Relaxed structures: PdTa2S5Se

A uniaxial stress strained a sheet of PdTa2S5Se along a shortest lattice vector. Positive strain is tensile. The atoms and the rest of the lattice relaxed, so that the only stress is the imposed one.

A sheet of PdTa2S5Se, relaxed in PBEsol (VASP):
9
Lattice="-1.6242 -9.0665 0 3.2483 0 0 0 0 16.5792" pbc="T T F"
S 0 -1.488 6.495
Se 1.624 -7.109 6.867
S 0 -4.388 7.068
Ta 1.624 -2.705 7.9
Pd 0 -0.022 8.294
Ta 0 -6.332 8.758
S 1.624 -4.665 9.592
S 0 -1.953 9.608
S 1.624 -7.605 10.093

A sheet of PdTa2S5Se, +1% uniaxial strain along a shortest lattice vector, relaxed in PBEsol (VASP):
9
Lattice="-1.6403 -9.0534 0 3.2806 0 0 0 0 16.5792" pbc="T T F"
S 0 -1.49 6.5
Se 1.64 -7.096 6.869
S 0 -4.377 7.076
Ta 1.64 -2.699 7.902
Pd 0 -0.022 8.295
Ta 0 -6.325 8.755
S 1.64 -4.663 9.583
S 0 -1.953 9.607
S 1.64 -7.589 10.088

A sheet of PdTa2S5Se, +2% uniaxial strain along a shortest lattice vector, relaxed in PBEsol (VASP):
9
Lattice="-1.6565 -9.0405 0 3.313 0 0 0 0 16.5792" pbc="T T F"
S 0 -1.492 6.504
Se 1.657 -7.082 6.873
S 0 -4.365 7.084
Ta 1.657 -2.694 7.904
Pd 0 -0.023 8.295
Ta 0 -6.317 8.754
S 1.657 -4.661 9.575
S 0 -1.954 9.605
S 1.657 -7.574 10.083

A sheet of PdTa2S5Se, +3% uniaxial strain along a shortest lattice vector, relaxed in PBEsol (VASP):
9
Lattice="-1.6728 -9.0289 0 3.3455 0 0 0 0 16.5792" pbc="T T F"
S 0 -1.494 6.508
Se 1.673 -7.069 6.878
S 0 -4.353 7.091
Ta 1.673 -2.691 7.904
Pd 0 -0.023 8.296
Ta 0 -6.31 8.752
S 1.673 -4.66 9.566
S 0 -1.956 9.602
S 1.673 -7.561 10.079

A sheet of PdTa2S5Se, +3% uniaxial strain along a shortest lattice vector, other dimensions held, relaxed in PBEsol (VASP):
9
Lattice="-1.6728 -9.0676 0 3.3455 0 0 0 0 16.5792" pbc="T T F"
S 0 -1.504 6.514
Se 1.673 -7.102 6.879
S 0 -4.37 7.092
Ta 1.673 -2.705 7.906
Pd 0 -0.024 8.295
Ta 0 -6.333 8.751
S 1.673 -4.682 9.565
S 0 -1.961 9.6
S 1.673 -7.59 10.072
